Relaxed structures: Cd2SnGeP4

In Cd2SnGeP4, every Cd atom was replaced by Ca, Hg or Pb. Each began in the structure of Cd2SnGeP4, and the atoms and the lattice relaxed within its symmetry.

Cd2SnGeP4 (I-4), relaxed in LDA (VASP):
{"group": "I-4", "cell": {"a": 5.759, "c": 11.189}, "sites": [["Cd", "2a", 0, 0, 0], ["Cd", "2d", 0, 0.5, 0.75], ["Ge", "2c", 0, 0.5, 0.25], ["P", "8g", 0.2352, 0.2645, 0.3692], ["Sn", "2b", 0, 0, 0.5]]}

Cd2SnGeP4 (I-4), relaxed in mBEEF (VASP):
{"group": "I-4", "cell": {"a": 5.846, "c": 11.257}, "sites": [["Cd", "2a", 0, 0, 0], ["Cd", "2d", 0, 0.5, 0.75], ["Ge", "2c", 0, 0.5, 0.25], ["P", "8g", 0.2279, 0.2652, 0.369], ["Sn", "2b", 0, 0, 0.5]]}

Cd2SnGeP4 (I-4), relaxed in SCAN0 (VASP):
{"group": "I-4", "cell": {"a": 5.807, "c": 11.153}, "sites": [["Cd", "2a", 0, 0, 0], ["Cd", "2d", 0, 0.5, 0.75], ["Ge", "2c", 0, 0.5, 0.25], ["P", "8g", 0.2279, 0.2648, 0.3693], ["Sn", "2b", 0, 0, 0.5]]}

Cd2SnGeP4 (I-4), relaxed in optB88-vdW (CP2K):
{"group": "I-4", "cell": {"a": 5.931, "c": 11.4}, "sites": [["Cd", "2a", 0, 0, 0], ["Cd", "2d", 0, 0.5, 0.75], ["Ge", "2c", 0, 0.5, 0.25], ["P", "8g", 0.2299, 0.2646, 0.3692], ["Sn", "2b", 0, 0, 0.5]]}

Ca2SnGeP4 (I-4), unstable to distortion according to a learned potential, relaxed in PBEsol (our DFT code):
{"group": "I-4", "cell": {"a": 6.774, "c": 8.374}, "sites": [["Ca", "2a", 0, 0, 0], ["Ca", "2d", 0, 0.5, 0.75], ["Ge", "2c", 0, 0.5, 0.25], ["P", "8g", 0.197, 0.2633, 0.3681], ["Sn", "2b", 0, 0, 0.5]]}

Ca2SnGeP4 (I-4), unstable to distortion according to a learned potential, relaxed in LDA (VASP):
{"group": "I-4", "cell": {"a": 6.741, "c": 8.256}, "sites": [["Ca", "2a", 0, 0, 0], ["Ca", "2d", 0, 0.5, 0.75], ["Ge", "2c", 0, 0.5, 0.25], ["P", "8g", 0.1997, 0.2631, 0.3678], ["Sn", "2b", 0, 0, 0.5]]}

Ca2SnGeP4 (I-4), unstable to distortion according to a learned potential, relaxed in mBEEF (VASP):
{"group": "I-4", "cell": {"a": 6.726, "c": 9.014}, "sites": [["Ca", "2a", 0, 0, 0], ["Ca", "2d", 0, 0.5, 0.75], ["Ge", "2c", 0, 0.5, 0.25], ["P", "8g", 0.1914, 0.2641, 0.3686], ["Sn", "2b", 0, 0, 0.5]]}

Ca2SnGeP4 (I-4), unstable to distortion according to a learned potential, relaxed in HSE06 (our DFT code):
{"group": "I-4", "cell": {"a": 6.734, "c": 8.833}, "sites": [["Ca", "2a", 0, 0, 0], ["Ca", "2d", 0, 0.5, 0.75], ["Ge", "2c", 0, 0.5, 0.25], ["P", "8g", 0.1939, 0.2634, 0.369], ["Sn", "2b", 0, 0, 0.5]]}

Hg2SnGeP4 (I-4), relaxed in LDA (VASP):
{"group": "I-4", "cell": {"a": 5.751, "c": 11.252}, "sites": [["Ge", "2c", 0, 0.5, 0.25], ["Hg", "2a", 0, 0, 0], ["Hg", "2d", 0, 0.5, 0.75], ["P", "8g", 0.2356, 0.7366, 0.1309], ["Sn", "2b", 0, 0, 0.5]]}

Hg2SnGeP4 (I-4), relaxed in mBEEF (VASP):
{"group": "I-4", "cell": {"a": 5.797, "c": 11.322}, "sites": [["Ge", "2c", 0, 0.5, 0.25], ["Hg", "2a", 0, 0, 0], ["Hg", "2d", 0, 0.5, 0.75], ["P", "8g", 0.2323, 0.2651, 0.369], ["Sn", "2b", 0, 0, 0.5]]}

Pb2SnGeP4 (I-4), unstable to distortion according to a learned potential, relaxed in PBEsol (our DFT code):
{"group": "I-4", "cell": {"a": 6.88, "c": 8.27}, "sites": [["Ge", "2c", 0, 0.5, 0.25], ["P", "8g", 0.196, 0.263, 0.3665], ["Pb", "2a", 0, 0, 0], ["Pb", "2d", 0, 0.5, 0.75], ["Sn", "2b", 0, 0, 0.5]]}

Pb2SnGeP4 (I-4), unstable to distortion according to a learned potential, relaxed in LDA (VASP):
{"group": "I-4", "cell": {"a": 6.87, "c": 8.136}, "sites": [["Ge", "2c", 0, 0.5, 0.25], ["P", "8g", 0.1974, 0.2624, 0.3657], ["Pb", "2a", 0, 0, 0], ["Pb", "2d", 0, 0.5, 0.75], ["Sn", "2b", 0, 0, 0.5]]}

Pb2SnGeP4 (I-4), unstable to distortion according to a learned potential, relaxed in mBEEF (VASP) (doubtful: it relaxed to a cell whose proportions differ from the given one's by over 8%):
{"group": "I-4", "cell": {"a": 6.702, "c": 9.506}, "sites": [["Ge", "2c", 0, 0.5, 0.25], ["P", "8g", 0.1906, 0.2646, 0.3687], ["Pb", "2a", 0, 0, 0], ["Pb", "2d", 0, 0.5, 0.75], ["Sn", "2b", 0, 0, 0.5]]}

Pb2SnGeP4 (I-4), unstable to distortion according to a learned potential, relaxed in SCAN0 (VASP):
{"group": "I-4", "cell": {"a": 6.804, "c": 8.751}, "sites": [["Ge", "2c", 0, 0.5, 0.25], ["P", "8g", 0.1894, 0.2644, 0.3698], ["Pb", "2a", 0, 0, 0], ["Pb", "2d", 0, 0.5, 0.75], ["Sn", "2b", 0, 0, 0.5]]}

Pb2SnGeP4 (I-4), unstable to distortion according to a learned potential, relaxed in HSE06 (our DFT code):
{"group": "I-4", "cell": {"a": 6.855, "c": 8.728}, "sites": [["Ge", "2c", 0, 0.5, 0.25], ["P", "8g", 0.1902, 0.2639, 0.3691], ["Pb", "2a", 0, 0, 0], ["Pb", "2d", 0, 0.5, 0.75], ["Sn", "2b", 0, 0, 0.5]]}

Pb2SnGeP4 (I-4), unstable to distortion according to a learned potential, relaxed in optB88-vdW (CP2K):
{"group": "I-4", "cell": {"a": 6.95, "c": 8.928}, "sites": [["Ge", "2c", 0, 0.5, 0.25], ["P", "8g", 0.192, 0.2646, 0.3694], ["Pb", "2a", 0, 0, 0], ["Pb", "2d", 0, 0.5, 0.75], ["Sn", "2b", 0, 0, 0.5]]}

Pb2SnGeP4 (I-4), held on the lattice of Cd2SnGeP4, relaxed in r2SCAN (our DFT code):
{"group": "I-4", "cell": {"a": 5.844, "c": 11.23}, "sites": [["Ge", "2c", 0, 0.5, 0.25], ["P", "8g", 0.1955, 0.2631, 0.3676], ["Pb", "2a", 0, 0, 0], ["Pb", "2d", 0, 0.5, 0.75], ["Sn", "2b", 0, 0, 0.5]]}

Pb2SnGeP4 (I-4), held on the lattice of Cd2SnGeP4, relaxed in PBEsol (our DFT code):
{"group": "I-4", "cell": {"a": 5.797, "c": 11.218}, "sites": [["Ge", "2c", 0, 0.5, 0.25], ["P", "8g", 0.2003, 0.2626, 0.3672], ["Pb", "2a", 0, 0, 0], ["Pb", "2d", 0, 0.5, 0.75], ["Sn", "2b", 0, 0, 0.5]]}

Pb2SnGeP4 (I-4), held on the lattice of Cd2SnGeP4, relaxed in LDA (VASP):
{"group": "I-4", "cell": {"a": 5.759, "c": 11.189}, "sites": [["Ge", "2c", 0, 0.5, 0.25], ["P", "8g", 0.2001, 0.2625, 0.3673], ["Pb", "2a", 0, 0, 0], ["Pb", "2d", 0, 0.5, 0.75], ["Sn", "2b", 0, 0, 0.5]]}

Pb2SnGeP4 (I-4), held on the lattice of Cd2SnGeP4, relaxed in mBEEF (VASP):
{"group": "I-4", "cell": {"a": 5.846, "c": 11.257}, "sites": [["Ge", "2c", 0, 0.5, 0.25], ["P", "8g", 0.1945, 0.2642, 0.3676], ["Pb", "2a", 0, 0, 0], ["Pb", "2d", 0, 0.5, 0.75], ["Sn", "2b", 0, 0, 0.5]]}

Pb2SnGeP4 (I-4), held on the lattice of Cd2SnGeP4, relaxed in HSE06 (our DFT code):
{"group": "I-4", "cell": {"a": 5.845, "c": 11.225}, "sites": [["Ge", "2c", 0, 0.5, 0.25], ["P", "8g", 0.1952, 0.2627, 0.368], ["Pb", "2a", 0, 0, 0], ["Pb", "2d", 0, 0.5, 0.75], ["Sn", "2b", 0, 0, 0.5]]}
